Relaxed structures: ScCuAlSn

In ScCuAlSn, a fraction x of the Sn atoms was replaced by In. Every composition used one cell of 16 atoms with 4 of these sites, and the atoms and the lattice relaxed.

Sc4Cu4Al4InSn3 (Immm), relaxed in PBEsol:
{"group": "Immm", "cell": {"a": 8.136, "b": 8.251, "c": 8.294}, "sites": [["Al", "8l", 0, 0.2466, 0.2528], ["Cu", "8m", 0.2494, 0, 0.2523], ["In", "2c", 0, 0, 0.5], ["Sc", "8n", 0.2476, 0.2479, 0], ["Sn", "2a", 0, 0, 0], ["Sn", "2b", 0, 0.5, 0.5], ["Sn", "2d", 0, 0.5, 0]]}

Sc4Cu4Al4InSn3 (Immm), relaxed in HSE06:
{"group": "Immm", "cell": {"a": 8.262, "b": 8.317, "c": 8.405}, "sites": [["Al", "8l", 0, 0.2465, 0.2531], ["Cu", "8m", 0.2493, 0, 0.2533], ["In", "2c", 0, 0, 0.5], ["Sc", "8n", 0.2474, 0.2472, 0], ["Sn", "2a", 0, 0, 0], ["Sn", "2b", 0, 0.5, 0.5], ["Sn", "2d", 0, 0.5, 0]]}

Sc2Cu2Al2InSn (Cmmm), relaxed in PBEsol:
{"group": "Cmmm", "cell": {"a": 8.178, "b": 8.271, "c": 4.117}, "sites": [["Al", "4j", 0, 0.2429, 0.5], ["Cu", "4h", 0.2479, 0, 0.5], ["In", "2a", 0, 0, 0], ["Sc", "4e", 0.25, 0.25, 0], ["Sn", "2b", 0, 0.5, 0]]}

Sc2Cu2Al2InSn (Cmmm), relaxed in HSE06:
{"group": "Cmmm", "cell": {"a": 8.268, "b": 8.374, "c": 4.174}, "sites": [["Al", "4j", 0, 0.243, 0.5], ["Cu", "4h", 0.2479, 0, 0.5], ["In", "2a", 0, 0, 0], ["Sc", "4e", 0.25, 0.25, 0], ["Sn", "2b", 0, 0.5, 0]]}

Sc4Cu4Al4In3Sn (Immm), relaxed in PBEsol:
{"group": "Immm", "cell": {"a": 8.198, "b": 8.198, "c": 8.291}, "sites": [["Al", "8l", 0, 0.2527, 0.2465], ["Cu", "8n", 0.2488, 0.2482, 0], ["In", "2a", 0, 0, 0], ["In", "2b", 0, 0.5, 0.5], ["In", "2d", 0, 0.5, 0], ["Sc", "8m", 0.2477, 0, 0.2522], ["Sn", "2c", 0, 0, 0.5]]}

Sc4Cu4Al4In3Sn (Immm), relaxed in HSE06:
{"group": "Immm", "cell": {"a": 8.297, "b": 8.312, "c": 8.407}, "sites": [["Al", "8l", 0, 0.2533, 0.2463], ["Cu", "8n", 0.2483, 0.2475, 0], ["In", "2a", 0, 0, 0], ["In", "2b", 0, 0.5, 0.5], ["In", "2d", 0, 0.5, 0], ["Sc", "8m", 0.2471, 0, 0.2527], ["Sn", "2c", 0, 0, 0.5]]}

ScCuAlIn (Pmmm), relaxed in r2SCAN:
{"group": "Pmmm", "cell": {"a": 4.099, "b": 4.154, "c": 4.181}, "sites": [["Al", "1f", 0.5, 0.5, 0], ["Cu", "1d", 0.5, 0, 0.5], ["In", "1g", 0, 0.5, 0.5], ["Sc", "1a", 0, 0, 0]]}

ScCuAlIn (Pmmm), relaxed in PBEsol:
{"group": "Pmmm", "cell": {"a": 4.08, "b": 4.117, "c": 4.148}, "sites": [["Al", "1f", 0.5, 0.5, 0], ["Cu", "1d", 0.5, 0, 0.5], ["In", "1g", 0, 0.5, 0.5], ["Sc", "1a", 0, 0, 0]]}

ScCuAlIn (Pmmm), relaxed in HSE06:
{"group": "Pmmm", "cell": {"a": 4.125, "b": 4.178, "c": 4.21}, "sites": [["Al", "1f", 0.5, 0.5, 0], ["Cu", "1d", 0.5, 0, 0.5], ["In", "1g", 0, 0.5, 0.5], ["Sc", "1a", 0, 0, 0]]}
